Trigonal In5Al2AsSb6 from first principles

This crystal was derived from In5Ga2AsSb6 (R3m; itself made from InSb by substitution) by replacing Ga by Al.

The DFT code relaxed the cell in r2SCAN, with the DFT code's soft PAW datasets, plane waves to 500 eV, Gaussian smearing of 0.02 eV. A copy was also relaxed with the hybrid HSE06 and PBEsol.

Computing times, on virtual CPUs of a shared Intel Xeon server
Method | k-points | One run
r2SCAN | 7×7×7 | 3.4 min on 8 CPUs
PBEsol | 7×7×7 | 3.5 min on 4 CPUs
HSE06 | 4×4×4 | 3.1 min on 12 CPUs
HSE03 | 4×4×4 | 5.1 min on 8 CPUs
One run is the wall time to compute the 14-atom cell from scratch, at fixed geometry with those k-points, plus any analysis of its bands, orbitals and charges, which differs between methods. Semilocal runs correct the energies, forces and stresses of HSE06 and HSE03 for a coarse k-mesh, and a single run's time leaves them out.

Spin-orbit coupling is left out of the properties listed below, though the crystal holds Sb. The HSE06 k-mesh is coarse, which can put its gap about 0.1 eV off.

data_In5Al2AsSb6
_symmetry_space_group_name_H-M 'R3m'
_symmetry_Int_Tables_number 160
_cell_length_a 4.514
_cell_length_b 4.514
_cell_length_c 77.41
_cell_angle_alpha 90
_cell_angle_beta 90
_cell_angle_gamma 120
loop_
_atom_site_label
_atom_site_fract_x
_atom_site_fract_y
_atom_site_fract_z
Al1 0 0 0.4255
Al2 0 0 0.7135
As1 0 0 0.6817
In1 0 0 0.0048
In2 0 0 0.2884
In3 0 0 0.5721
In4 0 0 0.8558
In5 0 0 0.1395
Sb1 0 0 0.9682
Sb2 0 0 0.2519
Sb3 0 0 0.5356
Sb4 0 0 0.8193
Sb5 0 0 0.1028
Sb6 0 0 0.3909

Property | Method and value
Band gap (eV) | r2SCAN gives 0.00, HSE06 gives 0.19, PBEsol gives 0.00
Formation energy (eV/atom) | r2SCAN gives −0.259, HSE06 gives −0.251, PBEsol gives −0.093
Volume per atom (Å³) | r2SCAN gives 32.53, HSE06 gives 32.39, PBEsol gives 32.06
Highest TO phonon at Γ (cm⁻¹) | r2SCAN gives 349, PBEsol gives 343

It has no band gap in r2SCAN.

At 0 K, r2SCAN finds no imaginary vibration at the zone centre.